Relaxed structures: Cd2SnO4

A uniaxial stress strained Cd2SnO4 along [001]. Positive strain is tensile. The atoms and the rest of the lattice relaxed, so that the only stress is the imposed one.

Cd2SnO4 (Pbam), +0.75% uniaxial strain along [001], relaxed in r2SCAN:
{"group": "Pbam", "cell": {"a": 5.582, "b": 9.897, "c": 3.224}, "sites": [["Cd", "4g", 0.0604, 0.3231, 0], ["O", "4g", 0.2335, 0.041, 0], ["O", "4h", 0.1365, 0.8079, 0.5], ["Sn", "2b", 0, 0, 0.5]]}

Cd2SnO4 (Pbam), +0.75% uniaxial strain along [001], relaxed in PBEsol:
{"group": "Pbam", "cell": {"a": 5.566, "b": 9.892, "c": 3.223}, "sites": [["Cd", "4g", 0.0608, 0.3234, 0], ["O", "4g", 0.2363, 0.0394, 0], ["O", "4h", 0.1353, 0.8064, 0.5], ["Sn", "2b", 0, 0, 0.5]]}

Cd2SnO4 (Pbam), +1.5% uniaxial strain along [001], relaxed in r2SCAN:
{"group": "Pbam", "cell": {"a": 5.577, "b": 9.86, "c": 3.248}, "sites": [["Cd", "4g", 0.0608, 0.3229, 0], ["O", "4g", 0.2328, 0.0414, 0], ["O", "4h", 0.1372, 0.8076, 0.5], ["Sn", "2b", 0, 0, 0.5]]}

Cd2SnO4 (Pbam), +1.5% uniaxial strain along [001], relaxed in PBEsol:
{"group": "Pbam", "cell": {"a": 5.561, "b": 9.854, "c": 3.247}, "sites": [["Cd", "4g", 0.0612, 0.3231, 0], ["O", "4g", 0.2355, 0.0397, 0], ["O", "4h", 0.136, 0.8062, 0.5], ["Sn", "2b", 0, 0, 0.5]]}

Cd2SnO4 (Pbam), +2.25% uniaxial strain along [001], relaxed in r2SCAN:
{"group": "Pbam", "cell": {"a": 5.572, "b": 9.823, "c": 3.272}, "sites": [["Cd", "4g", 0.0612, 0.3227, 0], ["O", "4g", 0.232, 0.0418, 0], ["O", "4h", 0.1379, 0.8074, 0.5], ["Sn", "2b", 0, 0, 0.5]]}

Cd2SnO4 (Pbam), +2.25% uniaxial strain along [001], relaxed in PBEsol:
{"group": "Pbam", "cell": {"a": 5.556, "b": 9.816, "c": 3.271}, "sites": [["Cd", "4g", 0.0616, 0.3229, 0], ["O", "4g", 0.2347, 0.0401, 0], ["O", "4h", 0.1367, 0.8059, 0.5], ["Sn", "2b", 0, 0, 0.5]]}

Cd2SnO4 (Pbam), +2.25% uniaxial strain along [001], other dimensions held, relaxed in r2SCAN:
{"group": "Pbam", "cell": {"a": 5.588, "b": 9.934, "c": 3.272}, "sites": [["Cd", "4g", 0.0601, 0.3228, 0], ["O", "4g", 0.2322, 0.0414, 0], ["O", "4h", 0.1378, 0.8086, 0.5], ["Sn", "2b", 0, 0, 0.5]]}

Cd2SnO4 (Pbam), +2.25% uniaxial strain along [001], other dimensions held, relaxed in PBEsol:
{"group": "Pbam", "cell": {"a": 5.571, "b": 9.929, "c": 3.271}, "sites": [["Cd", "4g", 0.0605, 0.3231, 0], ["O", "4g", 0.235, 0.0395, 0], ["O", "4h", 0.1363, 0.8071, 0.5], ["Sn", "2b", 0, 0, 0.5]]}
